Relaxed structures: MgZnAsI

In MgZnAsI, every As atom was replaced by P, Sb or Bi. Each began in the structure of MgZnAsI, and the atoms and the lattice relaxed within its symmetry.

MgZnAsI (P3m1), relaxed in PBEsol (VASP):
{"group": "P3m1", "cell": {"a": 4.392, "c": 7.033}, "sites": [["As", "1c", "2/3", "1/3", 0.8958], ["I", "1b", "1/3", "2/3", 0.3708], ["Mg", "1b", "1/3", "2/3", 0.9172], ["Zn", "1c", "2/3", "1/3", 0.5662]]}

MgZnAsI (P3m1), relaxed in PBE+D3 (GPAW):
{"group": "P3m1", "cell": {"a": 4.388, "c": 7.109}, "sites": [["As", "1c", "2/3", "1/3", 0.8935], ["I", "1b", "1/3", "2/3", 0.3662], ["Mg", "1b", "1/3", "2/3", 0.9249], ["Zn", "1c", "2/3", "1/3", 0.5653]]}

MgZnAsI (P3m1), relaxed in LDA (SIESTA):
{"group": "P3m1", "cell": {"a": 4.331, "c": 6.859}, "sites": [["As", "1c", "2/3", "1/3", 0.8993], ["I", "1b", "1/3", "2/3", 0.3703], ["Mg", "1b", "1/3", "2/3", 0.9174], ["Zn", "1c", "2/3", "1/3", 0.563]]}

MgZnPI (P3m1), relaxed in PBE+D3 (GPAW):
{"group": "P3m1", "cell": {"a": 4.269, "c": 7.092}, "sites": [["I", "1b", "1/3", "2/3", 0.3665], ["Mg", "1b", "1/3", "2/3", 0.9228], ["P", "1c", "2/3", "1/3", 0.888], ["Zn", "1c", "2/3", "1/3", 0.5726]]}

MgZnPI (P3m1), relaxed in LDA (SIESTA):
{"group": "P3m1", "cell": {"a": 4.222, "c": 6.851}, "sites": [["I", "1b", "1/3", "2/3", 0.3698], ["Mg", "1b", "1/3", "2/3", 0.9148], ["P", "1c", "2/3", "1/3", 0.8937], ["Zn", "1c", "2/3", "1/3", 0.5717]]}

MgZnSbI (P3m1), unstable to distortion according to a learned potential, relaxed in PBE+D3 (GPAW):
{"group": "P3m1", "cell": {"a": 4.684, "c": 7.186}, "sites": [["I", "1b", "1/3", "2/3", 0.3672], ["Mg", "1b", "1/3", "2/3", 0.9403], ["Sb", "1c", "2/3", "1/3", 0.8959], ["Zn", "1c", "2/3", "1/3", 0.5466]]}

MgZnSbI (P3m1), unstable to distortion according to a learned potential, relaxed in LDA (SIESTA):
{"group": "P3m1", "cell": {"a": 4.62, "c": 6.954}, "sites": [["I", "1b", "1/3", "2/3", 0.374], ["Mg", "1b", "1/3", "2/3", 0.9403], ["Sb", "1c", "2/3", "1/3", 0.8965], ["Zn", "1c", "2/3", "1/3", 0.5392]]}

MgZnBiI (P3m1), unstable to distortion according to a learned potential, relaxed in PBE+D3 (GPAW):
{"group": "P3m1", "cell": {"a": 4.805, "c": 7.163}, "sites": [["Bi", "1c", "2/3", "1/3", 0.9037], ["I", "1b", "1/3", "2/3", 0.3659], ["Mg", "1b", "1/3", "2/3", 0.9386], ["Zn", "1c", "2/3", "1/3", 0.5418]]}

MgZnBiI (P3m1), unstable to distortion according to a learned potential, relaxed in LDA (SIESTA):
{"group": "P3m1", "cell": {"a": 4.734, "c": 6.888}, "sites": [["Bi", "1c", "2/3", "1/3", 0.9058], ["I", "1b", "1/3", "2/3", 0.3747], ["Mg", "1b", "1/3", "2/3", 0.9367], ["Zn", "1c", "2/3", "1/3", 0.5329]]}

MgZnSbI (P3m1), held on the lattice of MgZnAsI, relaxed in PBEsol (VASP):
{"group": "P3m1", "cell": {"a": 4.392, "c": 7.034}, "sites": [["I", "1b", "1/3", "2/3", 0.3656], ["Mg", "1b", "1/3", "2/3", 0.9565], ["Sb", "1c", "2/3", "1/3", 0.888], ["Zn", "1c", "2/3", "1/3", 0.54]]}

MgZnSbI (P3m1), held on the lattice of MgZnAsI, relaxed in PBE+D3 (GPAW):
{"group": "P3m1", "cell": {"a": 4.388, "c": 7.109}, "sites": [["I", "1b", "1/3", "2/3", 0.3633], ["Mg", "1b", "1/3", "2/3", 0.9575], ["Sb", "1c", "2/3", "1/3", 0.8871], ["Zn", "1c", "2/3", "1/3", 0.5421]]}

MgZnSbI (P3m1), held on the lattice of MgZnAsI, relaxed in LDA (SIESTA):
{"group": "P3m1", "cell": {"a": 4.332, "c": 6.857}, "sites": [["I", "1b", "1/3", "2/3", 0.3684], ["Mg", "1b", "1/3", "2/3", 0.9545], ["Sb", "1c", "2/3", "1/3", 0.8909], ["Zn", "1c", "2/3", "1/3", 0.5363]]}
